CdGaAlSTeSe2 (P1)

CdGaAlSTeSe2 was derived from CdGaAlSSe3 (P1) by replacing 33.3% of the Se by Te in an ordered pattern.

Method
r2SCAN: meta-GGA DFT (our DFT code), gave the structure
HSE06: hybrid DFT (our DFT code), at the r2SCAN geometry
PBEsol: plane-wave DFT (our DFT code), relaxed for itself

Computing times, on virtual CPUs of a shared AMD EPYC server
Method | k-points | One run
r2SCAN (our DFT code) | 5×5×5 | 3.3 min on 1 CPU
PBEsol (our DFT code) | 5×5×5 | 93 s on 1 CPU
r2SCAN+D3(BJ) (our DFT code) | 5×5×5 | 72 s on 1 CPU
TM (VASP) | 5×5×5 | not given
HSEsol (our DFT code) | 3×3×3 | 78 s on 1 CPU
HSE06 (our DFT code) | 3×3×3 | 77 s on 1 CPU
One run is the wall time to compute the 7-atom cell from scratch, at fixed geometry with those k-points, plus any analysis of its bands, orbitals and charges, which differs between methods.

Spin-orbit coupling is left out of the properties listed below, though the crystal holds Te. The formation energy's elemental references include the S8 molecule.

Properties
Band gap (eV): r2SCAN gives 2.23, HSE06 gives 2.64, PBEsol gives 1.67
Formation energy (eV/atom): r2SCAN gives −0.801, PBEsol gives −0.628
Volume per atom (Å³): r2SCAN gives 27.08, PBEsol gives 26.19
Mean static permittivity: r2SCAN gives 9.3, PBEsol gives 10.3
Bulk modulus (GPa): PBEsol gives 35

In r2SCAN the gap is nearly direct; the valence edge is mainly Te p and Se p.

Stability
At 0 K, r2SCAN finds no imaginary vibration at the zone centre. Its r2SCAN energy of mixing from CdGaAlSSe3 and CdGaAlSTe3 in the P1 structure is +8 meV/atom.

Structure
The crystal is triclinic (P1). Its primitive cell in JSON:
{"lattice_angstrom": [[-5.9154, -0.0753, 0.0726], [0.005, -5.8492, -0.0216], [2.8241, 3.0025, 5.4542]], "species": ["Al", "S", "Ga", "Te", "Se", "Se", "Cd"], "fractional": [[0.5213, 0.5203, 0.0042], [0.6199, 0.6055, 0.7517], [0.7388, 0.2661, 0.5008], [0.1423, 0.1178, 0.7156], [0.4082, 0.8781, 0.2723], [0.8641, 0.4117, 0.2711], [0.9964, 0.9945, 0.0049]]}